Relaxed structures: InGaAsSb

A uniaxial stress strained InGaAsSb along [100]. Positive strain is tensile. Indices refer to the conventional cell of the ordered crystal (Pmm2). On the tetragonal axes of the simpler crystal in which Ga and In aren't told apart, [100] is of the type <100>. The atoms and the rest of the lattice relaxed, so that the only stress is the imposed one.

InGaAsSb (Pmm2), -2.4% uniaxial strain along [100], relaxed in PBE (VASP):
{"group": "Pmm2", "cell": {"a": 4.256, "b": 4.399, "c": 6.292}, "sites": [["As", "1c", 0.5, 0, 0.2349], ["Ga", "1a", 0, 0, 0.0138], ["In", "1d", 0.5, 0.5, 0.4803], ["Sb", "1b", 0, 0.5, 0.7711]]}

InGaAsSb (Pmm2), -1.2% uniaxial strain along [100], relaxed in PBE (VASP):
{"group": "Pmm2", "cell": {"a": 4.308, "b": 4.397, "c": 6.26}, "sites": [["As", "1c", 0.5, 0, 0.2342], ["Ga", "1a", 0, 0, 0.0145], ["In", "1d", 0.5, 0.5, 0.4812], ["Sb", "1b", 0, 0.5, 0.7701]]}

InGaAsSb (Pmm2), +1.2% uniaxial strain along [100], relaxed in PBE (VASP):
{"group": "Pmm2", "cell": {"a": 4.395, "b": 4.413, "c": 6.193}, "sites": [["As", "1b", 0, 0.5, 0.7673], ["Ga", "1a", 0, 0, 0.9841], ["In", "1d", 0.5, 0.5, 0.5169], ["Sb", "1c", 0.5, 0, 0.2317]]}

InGaAsSb (Pmm2), +2.4% uniaxial strain along [100], relaxed in PBE (VASP):
{"group": "Pmm2", "cell": {"a": 4.394, "b": 4.465, "c": 6.157}, "sites": [["As", "1b", 0, 0.5, 0.768], ["Ga", "1a", 0, 0, 0.9834], ["In", "1d", 0.5, 0.5, 0.516], ["Sb", "1c", 0.5, 0, 0.2326]]}

InGaAsSb (Pmm2), +2.4% uniaxial strain along [100], other dimensions held, relaxed in PBE (VASP):
{"group": "Pmm2", "cell": {"a": 4.396, "b": 4.465, "c": 6.227}, "sites": [["As", "1b", 0, 0.5, 0.7677], ["Ga", "1a", 0, 0, 0.9837], ["In", "1d", 0.5, 0.5, 0.5159], ["Sb", "1c", 0.5, 0, 0.2328]]}
